Orthorhombic Ca2Pb4Te3Se3 from first principles

This crystal was derived from CaSn2Te3 (Immm) by replacing Sn by Pb, then making a 1 + 1 superlattice of Te and Se (010) planes.

The geometry is from HSE06 (VASP, 450 eV cutoff) under symmetry constraints. Single-point runs followed with TASK (GPAW). Values from r2SCAN (VASP) and the machine-learned potential SevenNet-0 follow a separate relaxation.

Computing times, on virtual CPUs of a shared Intel Xeon server
Method | k-points | One run
HSE06 (VASP) | 3×2×1 | not given
r2SCAN (VASP) | 6×4×2 | not given
TASK (GPAW) | 6×4×2 | 4.7 min on 8 CPUs
SevenNet-0 | n/a | under 1 s on 1 CPU
One run is the wall time to compute the 12-atom cell from scratch, at fixed geometry with those k-points, plus any analysis of its bands, orbitals and charges, which differs between methods. Semilocal runs correct the energies, forces and stresses of HSE06 (VASP) for a coarse k-mesh, and a single run's time leaves them out.

Spin-orbit coupling is left out of the properties listed below, though the crystal holds Pb and Te. TASK is a meta-GGA for band gaps, whose exchange depends strongly on the kinetic energy density, with LDA correlation. The HSE06 k-mesh is coarse, which can put its gap about 0.1 eV off.

The crystal is orthorhombic (Pmmm). Its primitive cell in POSCAR format:
Ca2Pb4Te3Se3
1.0
0 4.4511 0
0 0 6.3236
13.3995 0 0
Ca Pb Se Te
2 4 3 3
Direct
0 0 0
0.5 0.5 0.5
0 0 0.3325
0.5 0.5 0.8328
0 0 0.6675
0.5 0.5 0.1672
0.5 0 0.5
0.5 0 0.1609
0.5 0 0.8391
0 0.5 0
0 0.5 0.6624
0 0.5 0.3376

Band gap (eV): HSE06 gives 1.33, r2SCAN gives 1.14, TASK gives 1.78
Formation energy (eV/atom): HSE06 gives −0.983, r2SCAN gives −1.049, SevenNet-0 gives −0.909
Volume per atom (Å³): HSE06 gives 31.43, r2SCAN gives 31.62, SevenNet-0 gives 31.95
Harmonic-mean electron mass (m_e): r2SCAN gives 0.221, TASK gives 0.235
Harmonic-mean hole mass (m_e): r2SCAN gives 0.21

In HSE06 the gap is indirect; the valence edge is mainly Te p and Se p. PBEsol in the program VASP disagrees on the band gap, giving 0.68 eV. GLLB-SC in the program GPAW has no result, as it failed a test of convergence.

At 0 K, SevenNet-0 finds it unstable, with imaginary vibration at the zone centre (down to 29i cm⁻¹).